Relaxed structures from a DFT study of interstitial F in ZrO2 (Pca21)

They can include metastable forms and reference structures, such as a clean host or a free molecule. Learned potentials proposed many of the starting structures, and made any amorphous part.

A periodic cell (FO64Zr32, charge -1), relaxed in HSE06:
97
Lattice="10.5722 0 0 5.2861 -10.1442 0 5.2861 0 -10.1948" pbc="T T T"
Zr 13.348 -6.351 -10.171
Zr 18.64 -6.273 -10.173
Zr 10.69 -3.855 -10.171
Zr 16.011 -3.89 -10.169
Zr 8.091 -1.158 -10.185
Zr 10.771 -8.969 -10.131
F 13 -8.612 -9.802
O 14.72 -10.062 -8.909
O 19.955 -9.97 -8.934
O 11.991 -5.293 -8.923
O 17.286 -5.264 -8.903
O 9.35 -4.904 -8.896
O 14.64 -4.898 -8.917
O 12.036 -0.184 -8.931
O 6.659 -0.345 -8.843
O 16.548 -7.959 -8.403
O 8.616 -7.266 -8.362
O 11.306 -2.903 -8.366
O 8.665 -2.259 -8.405
O 13.94 -2.217 -8.378
O 11.217 -7.981 -8.305
O 5.98 -2.934 -8.35
O 13.914 -7.165 -8.213
Zr 13.038 -8.965 -7.657
Zr 18.344 -8.962 -7.657
Zr 13.065 -3.931 -7.65
Zr 15.694 -6.262 -7.625
Zr 10.396 -6.248 -7.629
Zr 7.756 -3.895 -7.631
Zr 5.125 -1.217 -7.626
Zr 10.423 -1.236 -7.631
O 9.133 -9.995 -6.39
O 14.405 -9.999 -6.393
O 11.788 -5.256 -6.36
O 9.138 -4.905 -6.35
O 11.79 -0.206 -6.392
O 6.495 -5.257 -6.333
O 14.433 -4.891 -6.336
O 6.489 -0.159 -6.348
O 7.226 -7.954 -5.896
O 9.867 -7.277 -5.851
O 12.525 -7.953 -5.801
O 15.153 -7.29 -5.84
O 7.224 -2.868 -5.837
O 12.508 -2.883 -5.845
O 4.588 -2.222 -5.809
O 9.865 -2.22 -5.821
Zr 16.016 -8.987 -5.16
Zr 10.747 -8.939 -5.094
Zr 8.097 -6.28 -5.096
Zr 13.437 -6.281 -5.054
Zr 10.762 -3.898 -5.076
Zr 8.09 -1.198 -5.083
Zr 13.4 -1.217 -5.108
Zr 5.458 -3.915 -5.044
O 9.381 -9.995 -3.854
O 14.67 -9.989 -3.839
O 6.794 -5.255 -3.781
O 12.051 -5.254 -3.801
O 9.407 -4.907 -3.797
O 14.72 -4.94 -3.777
O 6.737 -0.169 -3.815
O 12.022 -0.204 -3.834
O 6.009 -7.956 -3.505
O 8.725 -7.336 -3.393
O 11.314 -7.934 -3.281
O 11.309 -2.873 -3.283
O 6.033 -2.845 -3.297
O 3.377 -2.235 -3.299
O 8.664 -2.2 -3.273
O 13.983 -7.301 -3.236
Zr 7.732 -8.931 -2.624
Zr 5.121 -1.18 -2.562
Zr 10.419 -1.191 -2.554
Zr 13.063 -8.959 -2.545
Zr 10.399 -6.27 -2.536
Zr 7.76 -3.877 -2.501
Zr 13.085 -3.907 -2.522
Zr 5.262 -6.389 -2.422
O 9.128 -9.969 -1.319
O 14.434 -9.975 -1.28
O 6.921 -7.464 -1.337
O 11.738 -5.24 -1.254
O 6.405 -5.064 -1.265
O 9.08 -4.96 -1.25
O 6.492 -0.181 -1.277
O 1.219 -0.091 -1.271
O 3.805 -4.938 -1.234
O 4.551 -2.197 -0.763
O 9.867 -2.219 -0.754
O 12.463 -7.944 -0.743
O 9.795 -7.323 -0.738
O 1.923 -2.844 -0.732
O 7.214 -2.82 -0.711
O 4.522 -7.321 -0.642
Zr 10.734 -8.996 -0.004
Zr 8.108 -1.18 0.001

A periodic cell (FO64Zr32, charge +3), relaxed in HSE06:
97
Lattice="10.5722 0 0 5.2861 -10.1442 0 5.2861 0 -10.1948" pbc="T T T"
Zr 13.393 -1.223 -10.172
Zr 15.985 -9.176 -10.057
Zr 10.729 -8.954 -10.137
Zr 13.234 -6.208 -10.084
Zr 18.698 -6.129 -10.126
Zr 16 -3.884 -10.126
Zr 10.703 -3.842 -10.145
Zr 8.046 -1.199 -10.146
O 19.907 -9.976 -8.894
O 11.943 -5.23 -8.863
O 17.266 -5.243 -8.882
O 9.326 -4.909 -8.898
O 14.603 -4.897 -8.893
O 6.705 -0.159 -8.884
O 11.977 -0.206 -8.894
O 14.624 -9.997 -8.836
O 16.599 -7.962 -8.432
O 8.623 -7.29 -8.416
O 5.991 -2.871 -8.369
O 8.623 -2.228 -8.362
O 13.916 -2.212 -8.365
O 11.249 -7.946 -8.337
O 11.262 -2.882 -8.325
O 13.828 -7.233 -8.237
Zr 13.023 -8.954 -7.56
Zr 18.326 -8.956 -7.621
Zr 10.375 -6.278 -7.581
Zr 15.662 -6.285 -7.638
Zr 7.734 -3.89 -7.592
Zr 13.046 -3.883 -7.604
Zr 5.098 -1.205 -7.632
Zr 10.377 -1.23 -7.559
O 9.109 -4.935 -6.356
O 6.457 -0.205 -6.354
O 9.126 -9.968 -6.335
O 14.382 -9.991 -6.307
O 6.46 -5.27 -6.335
O 11.778 -5.263 -6.348
O 14.419 -4.897 -6.335
O 11.765 -0.168 -6.342
O 15.128 -7.303 -5.858
O 7.212 -7.932 -5.833
O 9.83 -7.285 -5.773
O 7.182 -2.897 -5.801
O 12.478 -2.854 -5.816
O 4.548 -2.208 -5.815
O 9.812 -2.226 -5.81
O 12.431 -7.97 -5.72
Zr 10.672 -9.037 -5.15
Zr 16.048 -8.945 -5.079
Zr 8.05 -6.255 -5.063
Zr 13.399 -6.28 -5.093
Zr 5.415 -3.902 -5.073
Zr 10.751 -3.879 -5.135
Zr 8.067 -1.239 -5.071
Zr 13.376 -1.193 -5.055
O 9.281 -4.758 -3.85
O 14.741 -10.039 -3.805
O 9.404 -9.936 -3.756
O 6.697 -5.246 -3.772
O 11.97 -5.234 -3.815
O 14.62 -4.927 -3.781
O 12.05 -0.162 -3.782
O 6.741 -0.129 -3.819
O 14.015 -7.373 -3.353
O 6.072 -7.906 -3.289
O 11.283 -2.897 -3.287
O 5.985 -2.847 -3.263
O 3.364 -2.191 -3.254
O 11.475 -7.812 -3.241
O 8.774 -7.235 -3.171
O 8.61 -2.153 -3.202
Zr 13.29 -9.129 -2.652
Zr 10.342 -5.949 -2.624
Zr 7.762 -8.936 -2.507
Zr 5.108 -6.268 -2.516
Zr 13.054 -3.861 -2.53
Zr 7.699 -3.843 -2.514
Zr 5.129 -1.179 -2.498
Zr 10.474 -1.243 -2.495
O 11.137 -7.904 -1.862
O 9.105 -4.961 -1.261
O 14.458 -9.986 -1.241
O 9.142 -9.924 -1.191
O 6.432 -5.241 -1.214
O 11.745 -5.24 -1.236
O 3.834 -4.863 -1.236
O 6.566 -0.209 -1.238
O 1.215 -0.148 -1.237
O 12.32 -7.853 -1.062
O 4.416 -7.331 -0.754
O 7.185 -7.897 -0.703
O 1.9 -2.853 -0.741
O 7.195 -2.902 -0.678
O 4.563 -2.153 -0.696
O 9.845 -2.227 -0.711
F 9.789 -7.25 -0.221

A periodic cell (FO64Zr32, charge +3), relaxed in DD-RSH-CAM:
97
Lattice="10.5722 0 0 5.2861 -10.1442 0 5.2861 0 -10.1948" pbc="T T T"
Zr 13.387 -1.23 -10.161
Zr 15.983 -9.17 -10.052
Zr 10.728 -8.949 -10.125
Zr 13.236 -6.213 -10.072
Zr 18.698 -6.138 -10.114
Zr 15.999 -3.875 -10.109
Zr 10.705 -3.839 -10.136
Zr 8.047 -1.2 -10.137
O 19.927 -9.991 -8.884
O 11.967 -5.208 -8.858
O 17.289 -5.223 -8.874
O 9.343 -4.927 -8.898
O 14.626 -4.917 -8.888
O 11.998 -0.181 -8.893
O 6.727 -0.139 -8.879
O 14.648 -10.018 -8.834
O 16.606 -7.944 -8.45
O 11.263 -7.923 -8.354
O 8.635 -7.306 -8.427
O 6.007 -2.848 -8.388
O 8.636 -2.246 -8.386
O 13.93 -2.233 -8.388
O 13.839 -7.249 -8.256
O 11.277 -2.859 -8.348
Zr 18.325 -8.949 -7.609
Zr 10.378 -6.277 -7.571
Zr 15.665 -6.292 -7.624
Zr 7.735 -3.882 -7.579
Zr 13.048 -3.877 -7.592
Zr 5.097 -1.21 -7.619
Zr 13.024 -8.948 -7.547
Zr 10.379 -1.232 -7.55
O 9.084 -4.957 -6.355
O 6.43 -0.184 -6.353
O 9.107 -9.98 -6.324
O 14.358 -10.008 -6.303
O 6.44 -5.254 -6.33
O 11.755 -5.242 -6.34
O 14.398 -4.913 -6.329
O 11.743 -0.149 -6.337
O 15.111 -7.319 -5.871
O 7.19 -7.915 -5.848
O 9.812 -7.303 -5.792
O 7.165 -2.877 -5.818
O 12.46 -2.832 -5.836
O 4.53 -2.228 -5.838
O 9.797 -2.248 -5.833
O 12.416 -7.955 -5.73
Zr 10.667 -9.033 -5.141
Zr 16.043 -8.939 -5.064
Zr 8.045 -6.259 -5.053
Zr 13.398 -6.286 -5.079
Zr 5.411 -3.9 -5.066
Zr 10.751 -3.87 -5.123
Zr 8.068 -1.246 -5.061
Zr 13.373 -1.197 -5.046
O 9.426 -9.956 -3.751
O 14.756 -10.046 -3.788
O 6.712 -5.232 -3.769
O 11.978 -5.228 -3.798
O 14.635 -4.943 -3.776
O 9.303 -4.774 -3.846
O 6.768 -0.118 -3.82
O 12.073 -0.141 -3.78
O 14.034 -7.388 -3.371
O 6.09 -7.889 -3.302
O 11.298 -2.876 -3.307
O 6 -2.832 -3.284
O 3.374 -2.212 -3.277
O 11.49 -7.824 -3.215
O 8.79 -7.25 -3.187
O 8.624 -2.172 -3.223
Zr 13.302 -9.126 -2.645
Zr 10.34 -5.95 -2.603
Zr 7.764 -8.931 -2.494
Zr 5.114 -6.272 -2.505
Zr 13.056 -3.856 -2.516
Zr 7.699 -3.839 -2.509
Zr 5.128 -1.188 -2.486
Zr 10.475 -1.248 -2.48
O 11.15 -7.894 -1.861
O 9.088 -4.978 -1.263
O 14.443 -10.006 -1.23
O 9.131 -9.935 -1.186
O 6.413 -5.227 -1.206
O 11.727 -5.223 -1.222
O 3.813 -4.878 -1.228
O 6.546 -0.202 -1.232
O 1.198 -0.133 -1.233
O 12.323 -7.852 -1.072
O 4.413 -7.344 -0.765
O 1.883 -2.829 -0.765
O 7.175 -7.881 -0.718
O 7.179 -2.881 -0.705
O 4.544 -2.178 -0.72
O 9.829 -2.245 -0.731
F 9.766 -7.272 -0.244

A periodic cell (FO64Zr32, charge +2, net moment 1 μB), relaxed in DD-RSH-CAM:
97
Lattice="10.5722 0 0 5.2861 -10.1442 0 5.2861 0 -10.1948" pbc="T T T"
Zr 10.765 -3.902 -10.161
Zr 10.619 -9.005 -10.072
Zr 16.028 -8.94 -10.122
Zr 18.701 -6.267 -10.131
Zr 13.485 -6.146 -10.088
Zr 16.053 -3.835 -10.142
Zr 8.114 -1.218 -10.084
Zr 13.332 -1.228 -10.124
O 14.686 -9.978 -8.852
O 12.065 -5.213 -8.86
O 17.341 -5.21 -8.887
O 9.423 -4.926 -8.903
O 14.69 -4.908 -8.881
O 6.737 -0.151 -8.878
O 12.036 -0.138 -8.862
O 19.94 -10.007 -8.846
O 11.307 -7.931 -8.387
O 16.605 -7.912 -8.382
O 8.68 -7.304 -8.394
O 13.944 -7.277 -8.356
O 6.035 -2.821 -8.388
O 11.32 -2.828 -8.401
O 8.689 -2.205 -8.359
O 13.948 -2.227 -8.351
Zr 13.053 -8.951 -7.588
Zr 18.326 -8.93 -7.572
Zr 10.448 -6.268 -7.614
Zr 15.698 -6.288 -7.596
Zr 13.047 -3.86 -7.561
Zr 7.765 -3.839 -7.64
Zr 5.127 -1.198 -7.577
Zr 10.439 -1.184 -7.574
O 6.472 -5.192 -6.373
O 9.138 -4.841 -6.395
O 9.116 -9.977 -6.304
O 14.396 -9.982 -6.308
O 11.75 -5.23 -6.302
O 14.401 -4.92 -6.329
O 6.467 -0.154 -6.326
O 11.759 -0.128 -6.308
O 17.704 -7.856 -5.88
O 9.798 -7.292 -5.891
O 12.451 -7.92 -5.819
O 15.113 -7.301 -5.814
O 7.189 -2.85 -5.837
O 12.458 -2.854 -5.81
O 4.544 -2.233 -5.828
O 9.854 -2.213 -5.801
Zr 8.045 -6.131 -5.279
Zr 10.72 -8.943 -5.067
Zr 13.378 -6.268 -5.05
Zr 8.083 -1.196 -5.053
Zr 13.392 -1.214 -5.072
Zr 15.984 -8.956 -5.03
Zr 5.436 -3.88 -5.047
Zr 10.724 -3.882 -5.021
O 14.645 -10.015 -3.76
O 8.448 -7.653 -3.777
O 6.769 -5.287 -3.825
O 9.397 -5.101 -3.814
O 14.696 -4.939 -3.784
O 11.964 -0.292 -3.791
O 6.721 -0.158 -3.776
O 9.349 -10.028 -3.747
O 12.077 -5.227 -3.745
O 11.196 -7.902 -3.27
O 13.945 -7.323 -3.278
O 6.025 -2.89 -3.273
O 8.666 -2.297 -3.302
O 3.382 -2.234 -3.287
O 6.033 -8.017 -3.185
O 11.275 -2.922 -3.216
O 8.551 -7.258 -2.561
Zr 7.666 -9.257 -2.482
Zr 13.033 -8.97 -2.489
Zr 5.125 -6.307 -2.51
Zr 7.77 -3.942 -2.52
Zr 13.112 -3.868 -2.489
Zr 10.34 -1.257 -2.498
Zr 5.147 -1.224 -2.489
Zr 10.584 -6.177 -2.415
O 9.074 -10.011 -1.197
O 14.338 -10.011 -1.206
O 6.558 -5.325 -1.231
O 11.842 -5.196 -1.199
O 3.886 -4.942 -1.245
O 9.208 -4.854 -1.234
O 6.438 -0.158 -1.217
O 1.131 -0.14 -1.224
O 12.478 -7.89 -0.761
O 7.209 -2.888 -0.76
O 4.608 -7.328 -0.723
O 1.93 -2.831 -0.715
O 4.563 -2.253 -0.731
O 9.838 -2.195 -0.689
F 7.237 -7.993 -0.566
O 9.89 -7.223 -0.613

A periodic cell (FO64Zr32, charge +1), relaxed in DD-RSH-CAM:
97
Lattice="10.5722 0 0 5.2861 -10.1442 0 5.2861 0 -10.1948" pbc="T T T"
Zr 8.093 -1.217 -10.168
Zr 13.358 -1.176 -10.188
Zr 15.996 -8.93 -10.138
Zr 18.649 -6.275 -10.112
Zr 13.357 -6.242 -10.129
Zr 10.745 -3.866 -10.118
Zr 16.003 -3.853 -10.144
O 14.663 -9.987 -8.89
O 19.948 -9.921 -8.947
O 12.069 -5.189 -8.854
O 17.318 -5.2 -8.882
O 9.408 -4.915 -8.865
O 14.696 -4.897 -8.856
O 6.749 -0.124 -8.918
O 12.027 -0.138 -8.89
O 6.08 -2.778 -8.487
O 13.966 -2.207 -8.522
O 11.308 -7.896 -8.407
O 16.594 -7.904 -8.385
O 8.655 -7.279 -8.363
O 13.956 -7.308 -8.395
O 11.33 -2.83 -8.362
O 8.668 -2.235 -8.387
Zr 5.166 -1.099 -7.79
Zr 13.052 -8.938 -7.611
Zr 18.324 -8.929 -7.622
Zr 15.676 -6.26 -7.592
Zr 10.431 -6.249 -7.593
Zr 7.758 -3.88 -7.592
Zr 13.12 -3.817 -7.57
Zr 10.383 -1.197 -7.625
O 9.079 -10.089 -6.39
O 15.135 -2.627 -6.424
O 6.412 -0.185 -6.362
O 14.359 -10.001 -6.347
O 6.475 -5.27 -6.337
O 11.733 -5.202 -6.312
O 14.35 -5.024 -6.317
O 9.1 -4.925 -6.332
O 11.709 -0.141 -6.338
O 7.192 -7.956 -5.815
O 12.443 -7.943 -5.843
O 9.816 -7.334 -5.844
O 15.097 -7.322 -5.835
O 7.171 -2.875 -5.793
O 12.502 -2.812 -5.817
O 9.825 -2.229 -5.844
Zr 10.697 -8.989 -5.055
Zr 8.087 -6.284 -5.074
Zr 13.324 -6.294 -5.062
Zr 10.704 -3.88 -5.051
O 4.45 -2.177 -5.091
Zr 8.077 -1.205 -5.069
Zr 13.199 -1.066 -5.09
Zr 15.963 -8.926 -5.041
Zr 5.489 -3.97 -4.969
O 9.327 -10.021 -3.78
O 14.644 -9.997 -3.803
O 11.972 -5.282 -3.772
O 6.717 -5.247 -3.78
O 9.368 -4.924 -3.788
O 6.722 -0.178 -3.79
O 11.983 -0.139 -3.769
O 14.609 -4.89 -3.745
O 11.272 -7.951 -3.295
O 5.988 -7.918 -3.265
O 8.643 -7.303 -3.294
O 13.933 -7.297 -3.29
O 11.332 -2.846 -3.307
O 8.65 -2.236 -3.299
O 5.983 -2.892 -3.165
F 3.252 -2.152 -3.034
Zr 7.756 -8.94 -2.487
Zr 13.042 -8.936 -2.518
Zr 5.098 -6.263 -2.479
Zr 10.365 -6.293 -2.516
Zr 7.759 -3.878 -2.483
Zr 5.183 -1.153 -2.469
Zr 10.384 -1.199 -2.513
Zr 12.962 -4.012 -2.449
O 14.386 -9.98 -1.276
O 1.175 -0.153 -1.252
O 9.108 -9.994 -1.242
O 6.444 -5.225 -1.215
O 11.724 -5.227 -1.246
O 3.79 -4.931 -1.206
O 9.086 -4.922 -1.222
O 6.452 -0.133 -1.247
O 1.9 -2.858 -0.763
O 9.833 -2.219 -0.78
O 7.192 -7.897 -0.747
O 12.472 -7.911 -0.739
O 4.533 -7.287 -0.737
O 9.823 -7.295 -0.739
O 7.188 -2.834 -0.741
O 4.564 -2.206 -0.713
Zr 5.458 -8.916 -0.003

A periodic cell (FO64Zr32, net moment 1 μB), relaxed in DD-RSH-CAM:
97
Lattice="10.5722 0 0 5.2861 -10.1442 0 5.2861 0 -10.1948" pbc="T T T"
Zr 16.015 -8.95 -10.191
Zr 13.288 -6.311 -10.166
Zr 18.665 -6.265 -10.174
Zr 10.738 -3.885 -10.153
Zr 16.003 -3.89 -10.174
Zr 8.099 -1.196 -10.179
F 11.18 -7.259 -9.229
O 20.004 -9.948 -8.952
O 12.036 -10.137 -8.943
O 14.706 -10.015 -8.905
O 17.339 -5.223 -8.908
O 12.117 -5.082 -8.912
O 9.398 -4.919 -8.902
O 14.712 -4.941 -8.899
O 12.057 -0.152 -8.921
O 16.583 -7.925 -8.405
O 8.695 -7.307 -8.362
O 13.843 -7.32 -8.385
O 6.041 -2.808 -8.423
O 11.317 -2.817 -8.402
O 8.655 -2.207 -8.396
O 13.973 -2.2 -8.427
Zr 13.16 -9.032 -7.562
Zr 18.339 -8.965 -7.638
Zr 15.7 -6.271 -7.631
Zr 7.774 -3.876 -7.635
Zr 13.102 -3.842 -7.628
Zr 5.156 -1.153 -7.646
Zr 10.445 -1.206 -7.618
Zr 10.37 -6.268 -7.506
O 11.278 -8.196 -7.171
O 9.151 -9.977 -6.387
O 6.47 -5.244 -6.371
O 9.129 -4.92 -6.373
O 14.431 -4.891 -6.36
O 11.789 -0.166 -6.378
O 14.458 -10.019 -6.341
O 11.789 -5.262 -6.341
O 6.579 -0.333 -6.328
O 7.21 -7.934 -5.864
O 15.128 -7.303 -5.89
O 4.562 -2.225 -5.89
O 7.231 -2.922 -5.825
O 12.487 -2.854 -5.849
O 9.852 -2.244 -5.842
O 12.617 -8.039 -5.658
O 9.811 -7.172 -5.62
Zr 10.767 -8.954 -5.131
Zr 16.033 -8.959 -5.087
Zr 13.409 -6.191 -5.069
Zr 5.465 -3.863 -5.091
Zr 10.74 -3.894 -5.061
Zr 8.09 -1.224 -5.059
Zr 13.4 -1.197 -5.092
Zr 8.059 -6.268 -5.043
O 9.403 -9.992 -3.844
O 14.684 -10.004 -3.823
O 6.724 -5.218 -3.791
O 12.038 -5.222 -3.8
O 9.372 -4.894 -3.791
O 14.671 -4.917 -3.822
O 12.036 -0.173 -3.846
O 6.755 -0.137 -3.804
O 6.01 -7.924 -3.361
O 13.938 -7.287 -3.372
O 11.272 -7.934 -3.259
O 11.305 -2.866 -3.307
O 6.014 -2.831 -3.322
O 3.374 -2.227 -3.316
O 8.651 -2.24 -3.289
O 8.616 -7.269 -3.249
Zr 7.78 -8.969 -2.576
Zr 10.396 -1.224 -2.57
Zr 13.043 -8.91 -2.541
Zr 5.108 -6.282 -2.549
Zr 10.372 -6.278 -2.517
Zr 7.758 -3.896 -2.516
Zr 13.049 -3.869 -2.513
Zr 5.133 -1.184 -2.538
O 9.105 -10.003 -1.274
O 14.393 -10.02 -1.294
O 11.725 -5.227 -1.254
O 3.802 -4.946 -1.261
O 1.169 -0.205 -1.306
O 6.464 -0.154 -1.263
O 6.422 -5.254 -1.238
O 9.055 -4.942 -1.238
O 4.413 -7.413 -0.956
O 7.183 -7.966 -0.882
O 1.914 -2.852 -0.752
O 7.18 -2.838 -0.772
O 4.541 -2.228 -0.757
O 9.831 -2.246 -0.774
O 12.451 -7.915 -0.739
O 9.805 -7.3 -0.722
Zr 5.403 -9.003 -0.16
Zr 8.087 -1.203 -0.002

A periodic cell (FO64Zr32, charge -1), relaxed in DD-RSH-CAM:
97
Lattice="10.5722 0 0 5.2861 -10.1442 0 5.2861 0 -10.1948" pbc="T T T"
Zr 16.017 -8.992 -10.185
Zr 13.353 -6.366 -10.151
Zr 18.635 -6.285 -10.159
Zr 16.007 -3.883 -10.155
Zr 10.684 -3.847 -10.156
Zr 8.089 -1.167 -10.176
Zr 13.388 -1.191 -10.178
Zr 10.758 -8.966 -10.111
F 12.992 -8.62 -9.799
O 14.73 -10.075 -8.911
O 19.98 -9.989 -8.927
O 12.018 -5.274 -8.921
O 17.31 -5.246 -8.894
O 9.375 -4.923 -8.889
O 14.663 -4.916 -8.91
O 12.058 -0.163 -8.925
O 6.674 -0.34 -8.821
O 16.56 -7.938 -8.428
O 8.633 -7.289 -8.385
O 5.997 -2.916 -8.372
O 11.323 -2.876 -8.39
O 8.679 -2.276 -8.431
O 13.957 -2.239 -8.403
O 11.234 -7.957 -8.326
O 13.938 -7.183 -8.232
Zr 13.034 -8.955 -7.645
Zr 18.343 -8.959 -7.641
Zr 15.7 -6.268 -7.61
Zr 10.4 -6.249 -7.612
Zr 7.76 -3.889 -7.617
Zr 13.068 -3.922 -7.637
Zr 5.128 -1.223 -7.607
Zr 10.423 -1.238 -7.615
O 9.103 -10.014 -6.385
O 14.379 -10.014 -6.389
O 11.758 -5.229 -6.357
O 11.761 -0.185 -6.382
O 6.471 -5.236 -6.324
O 9.111 -4.925 -6.345
O 14.407 -4.912 -6.33
O 6.458 -0.138 -6.337
O 7.208 -7.928 -5.919
O 9.85 -7.3 -5.872
O 15.143 -7.306 -5.851
O 12.494 -2.86 -5.868
O 7.208 -2.841 -5.864
O 12.51 -7.926 -5.825
O 4.571 -2.244 -5.83
O 9.847 -2.241 -5.846
Zr 16.011 -8.982 -5.144
Zr 10.747 -8.934 -5.077
Zr 8.093 -6.283 -5.086
Zr 10.759 -3.889 -5.063
Zr 8.086 -1.2 -5.073
Zr 13.399 -1.221 -5.092
Zr 13.436 -6.285 -5.038
Zr 5.45 -3.908 -5.032
O 9.41 -10.014 -3.846
O 14.7 -10.011 -3.832
O 6.823 -5.232 -3.778
O 12.082 -5.231 -3.796
O 14.748 -4.96 -3.772
O 9.44 -4.932 -3.793
O 12.051 -0.18 -3.817
O 6.766 -0.149 -3.804
O 6.036 -7.932 -3.514
O 8.737 -7.355 -3.409
O 11.332 -7.909 -3.303
O 14 -7.329 -3.261
O 6.049 -2.825 -3.32
O 11.325 -2.849 -3.308
O 3.395 -2.26 -3.322
O 8.683 -2.223 -3.301
Zr 7.743 -8.923 -2.598
Zr 13.064 -8.957 -2.527
Zr 10.405 -6.274 -2.52
Zr 7.766 -3.869 -2.491
Zr 13.088 -3.901 -2.509
Zr 5.124 -1.187 -2.549
Zr 10.422 -1.201 -2.539
Zr 5.266 -6.393 -2.41
O 9.104 -9.995 -1.313
O 14.402 -10.005 -1.274
O 6.936 -7.448 -1.333
O 6.373 -5.041 -1.274
O 6.462 -0.162 -1.268
O 1.19 -0.072 -1.255
O 11.712 -5.221 -1.247
O 3.777 -4.958 -1.225
O 9.048 -4.983 -1.243
O 12.446 -7.923 -0.768
O 9.781 -7.345 -0.761
O 1.908 -2.824 -0.754
O 4.534 -2.222 -0.787
O 9.851 -2.241 -0.773
O 4.511 -7.344 -0.672
O 7.196 -2.801 -0.741

A periodic cell (FO64Zr32, charge -1), relaxed in DD-RSH-CAM:
97
Lattice="10.5722 0 0 5.2861 -10.1442 0 5.2861 0 -10.1948" pbc="T T T"
Zr 15.989 -8.934 -10.159
Zr 13.375 -6.224 -10.182
Zr 10.73 -3.91 -10.175
Zr 16.029 -3.882 -10.178
Zr 8.076 -1.189 -10.154
Zr 13.325 -1.227 -10.157
Zr 10.709 -8.846 -10.15
Zr 18.688 -6.251 -10.109
F 10.351 -6.589 -9.793
O 14.664 -9.967 -8.894
O 19.944 -9.942 -8.924
O 17.335 -5.229 -8.928
O 12.092 -5.138 -8.906
O 14.701 -4.907 -8.922
O 6.734 -0.156 -8.909
O 12.016 -0.15 -8.89
O 9.317 -4.733 -8.821
O 16.563 -7.926 -8.39
O 13.92 -7.277 -8.426
O 6.028 -2.833 -8.404
O 11.322 -2.796 -8.431
O 8.639 -2.153 -8.37
O 13.969 -2.195 -8.39
O 8.592 -7.259 -8.323
O 11.294 -8.027 -8.232
Zr 18.328 -8.968 -7.614
Zr 13.056 -8.947 -7.611
Zr 10.393 -6.256 -7.644
Zr 15.704 -6.257 -7.641
Zr 7.772 -3.849 -7.609
Zr 13.067 -3.831 -7.615
Zr 10.404 -1.182 -7.619
Zr 5.14 -1.147 -7.64
O 9.114 -9.988 -6.36
O 6.462 -5.2 -6.385
O 11.737 -5.2 -6.386
O 14.405 -4.887 -6.381
O 14.401 -9.981 -6.326
O 9.103 -4.934 -6.334
O 6.48 -0.16 -6.33
O 11.755 -0.147 -6.346
O 7.207 -7.917 -5.873
O 15.139 -7.287 -5.921
O 4.568 -2.211 -5.87
O 9.853 -2.232 -5.866
O 12.502 -7.91 -5.849
O 9.868 -7.29 -5.828
O 7.216 -2.828 -5.827
O 12.491 -2.83 -5.845
Zr 16.02 -8.935 -5.087
Zr 8.105 -6.286 -5.077
Zr 13.37 -6.235 -5.143
Zr 5.468 -3.851 -5.092
Zr 10.728 -3.872 -5.071
Zr 13.404 -1.183 -5.063
Zr 10.793 -8.931 -5.039
Zr 8.097 -1.164 -5.031
O 9.44 -9.987 -3.796
O 14.753 -9.984 -3.779
O 6.77 -5.201 -3.849
O 12.058 -5.206 -3.832
O 9.411 -4.925 -3.801
O 14.694 -4.892 -3.818
O 6.82 -0.112 -3.769
O 12.083 -0.141 -3.795
O 13.961 -7.286 -3.512
O 6.095 -7.861 -3.412
O 11.354 -7.89 -3.264
O 8.689 -7.307 -3.303
O 6.038 -2.814 -3.321
O 11.327 -2.848 -3.299
O 3.397 -2.224 -3.308
O 8.695 -2.249 -3.321
Zr 5.1 -6.296 -2.6
Zr 7.759 -8.942 -2.521
Zr 10.424 -6.262 -2.526
Zr 7.767 -3.886 -2.549
Zr 13.065 -3.873 -2.539
Zr 5.16 -1.173 -2.508
Zr 10.407 -1.202 -2.489
Zr 13.189 -8.826 -2.413
O 14.865 -7.774 -1.337
O 6.461 -5.224 -1.314
O 11.759 -5.213 -1.274
O 3.831 -5.003 -1.254
O 9.104 -4.91 -1.268
O 9.005 -0.037 -1.279
O 9.065 -9.996 -1.249
O 1.118 -0.086 -1.243
O 6.416 -0.115 -1.224
O 7.137 -7.868 -0.759
O 9.805 -7.293 -0.767
O 7.174 -2.853 -0.784
O 1.921 -2.83 -0.772
O 4.55 -2.25 -0.754
O 12.439 -7.871 -0.675
O 9.839 -2.271 -0.74
